Relaxed structures: TaNbAsP

Biaxial strain was applied to TaNbAsP in the (010) plane. Positive strain is tensile. Indices refer to the conventional cell of the ordered crystal (Imm2). The atoms and the rest of the lattice relaxed, so that the only stress is the imposed one.

TaNbAsP (Imm2), relaxed in optB86b-vdW (VASP):
{"group": "Imm2", "cell": {"a": 3.386, "b": 3.417, "c": 11.562}, "sites": [["As", "2b", 0, 0.5, 0.6675], ["Nb", "2a", 0, 0, 0.4953], ["P", "2a", 0, 0, 0.9171], ["Ta", "2b", 0, 0.5, 0.2549]]}

TaNbAsP (Imm2), relaxed in SCAN (GPAW):
{"group": "Imm2", "cell": {"a": 3.364, "b": 3.392, "c": 11.507}, "sites": [["As", "2a", 0, 0, 0.6675], ["Nb", "2b", 0, 0.5, 0.4957], ["P", "2b", 0, 0.5, 0.9168], ["Ta", "2a", 0, 0, 0.2547]]}

TaNbAsP (Imm2), -1.2% biaxial strain in the (010) plane, relaxed in r2SCAN (VASP):
{"group": "Imm2", "cell": {"a": 3.336, "b": 3.441, "c": 11.465}, "sites": [["As", "2a", 0, 0, 0.6671], ["Nb", "2b", 0, 0.5, 0.4959], ["P", "2b", 0, 0.5, 0.9176], ["Ta", "2a", 0, 0, 0.2542]]}

TaNbAsP (Imm2), -1.2% biaxial strain in the (010) plane, relaxed in PBEsol (GPAW):
{"group": "Imm2", "cell": {"a": 3.321, "b": 3.428, "c": 11.327}, "sites": [["As", "2a", 0, 0, 0.6669], ["Nb", "2b", 0, 0.5, 0.4956], ["P", "2b", 0, 0.5, 0.9185], ["Ta", "2a", 0, 0, 0.2538]]}

TaNbAsP (Imm2), -1.2% biaxial strain in the (010) plane, relaxed in optB86b-vdW (VASP):
{"group": "Imm2", "cell": {"a": 3.346, "b": 3.457, "c": 11.423}, "sites": [["As", "2a", 0, 0, 0.6675], ["Nb", "2b", 0, 0.5, 0.4955], ["P", "2b", 0, 0.5, 0.9178], ["Ta", "2a", 0, 0, 0.254]]}

TaNbAsP (Imm2), -1.2% biaxial strain in the (010) plane, relaxed in SCAN (GPAW):
{"group": "Imm2", "cell": {"a": 3.324, "b": 3.43, "c": 11.369}, "sites": [["As", "2b", 0, 0.5, 0.6674], ["Nb", "2a", 0, 0, 0.4959], ["P", "2a", 0, 0, 0.9176], ["Ta", "2b", 0, 0.5, 0.2538]]}

TaNbAsP (Imm2), -2.4% biaxial strain in the (010) plane, relaxed in r2SCAN (VASP):
{"group": "Imm2", "cell": {"a": 3.295, "b": 3.479, "c": 11.325}, "sites": [["As", "2a", 0, 0, 0.667], ["Nb", "2b", 0, 0.5, 0.4961], ["P", "2b", 0, 0.5, 0.9184], ["Ta", "2a", 0, 0, 0.2533]]}

TaNbAsP (Imm2), -2.4% biaxial strain in the (010) plane, relaxed in PBEsol (GPAW):
{"group": "Imm2", "cell": {"a": 3.28, "b": 3.469, "c": 11.19}, "sites": [["As", "2b", 0, 0.5, 0.6669], ["Nb", "2a", 0, 0, 0.4957], ["P", "2a", 0, 0, 0.9194], ["Ta", "2b", 0, 0.5, 0.2528]]}

TaNbAsP (Imm2), -2.4% biaxial strain in the (010) plane, relaxed in optB86b-vdW (VASP):
{"group": "Imm2", "cell": {"a": 3.305, "b": 3.497, "c": 11.285}, "sites": [["As", "2a", 0, 0, 0.6674], ["Nb", "2b", 0, 0.5, 0.4957], ["P", "2b", 0, 0.5, 0.9186], ["Ta", "2a", 0, 0, 0.253]]}

TaNbAsP (Imm2), -2.4% biaxial strain in the (010) plane, relaxed in SCAN (GPAW):
{"group": "Imm2", "cell": {"a": 3.284, "b": 3.469, "c": 11.231}, "sites": [["As", "2b", 0, 0.5, 0.6673], ["Nb", "2a", 0, 0, 0.4961], ["P", "2a", 0, 0, 0.9184], ["Ta", "2b", 0, 0.5, 0.2529]]}

TaNbAsP (Imm2), -3.6% biaxial strain in the (010) plane, relaxed in r2SCAN (VASP):
{"group": "Imm2", "cell": {"a": 3.255, "b": 3.519, "c": 11.186}, "sites": [["As", "2a", 0, 0, 0.667], ["Nb", "2b", 0, 0.5, 0.4962], ["P", "2b", 0, 0.5, 0.9192], ["Ta", "2a", 0, 0, 0.2524]]}

TaNbAsP (Imm2), -3.6% biaxial strain in the (010) plane, relaxed in PBEsol (GPAW):
{"group": "Imm2", "cell": {"a": 3.24, "b": 3.512, "c": 11.052}, "sites": [["As", "2b", 0, 0.5, 0.6668], ["Nb", "2a", 0, 0, 0.4957], ["P", "2a", 0, 0, 0.9204], ["Ta", "2b", 0, 0.5, 0.2518]]}

TaNbAsP (Imm2), -3.6% biaxial strain in the (010) plane, relaxed in optB86b-vdW (VASP):
{"group": "Imm2", "cell": {"a": 3.265, "b": 3.54, "c": 11.146}, "sites": [["As", "2a", 0, 0, 0.6674], ["Nb", "2b", 0, 0.5, 0.4957], ["P", "2b", 0, 0.5, 0.9196], ["Ta", "2a", 0, 0, 0.252]]}

TaNbAsP (Imm2), -3.6% biaxial strain in the (010) plane, relaxed in SCAN (GPAW):
{"group": "Imm2", "cell": {"a": 3.243, "b": 3.51, "c": 11.093}, "sites": [["As", "2a", 0, 0, 0.6673], ["Nb", "2b", 0, 0.5, 0.4962], ["P", "2b", 0, 0.5, 0.9193], ["Ta", "2a", 0, 0, 0.252]]}

TaNbAsP (Imm2), -3.6% biaxial strain in the (010) plane, other dimensions held, relaxed in r2SCAN (VASP):
{"group": "Imm2", "cell": {"a": 3.255, "b": 3.403, "c": 11.186}, "sites": [["As", "2b", 0, 0.5, 0.6668], ["Nb", "2a", 0, 0, 0.4959], ["P", "2a", 0, 0, 0.9186], ["Ta", "2b", 0, 0.5, 0.2534]]}

TaNbAsP (Imm2), -3.6% biaxial strain in the (010) plane, other dimensions held, relaxed in PBEsol (GPAW):
{"group": "Imm2", "cell": {"a": 3.24, "b": 3.389, "c": 11.052}, "sites": [["As", "2b", 0, 0.5, 0.6667], ["Nb", "2a", 0, 0, 0.4955], ["P", "2a", 0, 0, 0.9195], ["Ta", "2b", 0, 0.5, 0.253]]}

TaNbAsP (Imm2), -3.6% biaxial strain in the (010) plane, other dimensions held, relaxed in optB86b-vdW (VASP):
{"group": "Imm2", "cell": {"a": 3.265, "b": 3.417, "c": 11.146}, "sites": [["As", "2b", 0, 0.5, 0.6672], ["Nb", "2a", 0, 0, 0.4955], ["P", "2a", 0, 0, 0.9188], ["Ta", "2b", 0, 0.5, 0.2532]]}

TaNbAsP (Imm2), -3.6% biaxial strain in the (010) plane, other dimensions held, relaxed in SCAN (GPAW):
{"group": "Imm2", "cell": {"a": 3.243, "b": 3.392, "c": 11.093}, "sites": [["As", "2a", 0, 0, 0.6671], ["Nb", "2b", 0, 0.5, 0.496], ["P", "2b", 0, 0.5, 0.9186], ["Ta", "2a", 0, 0, 0.253]]}
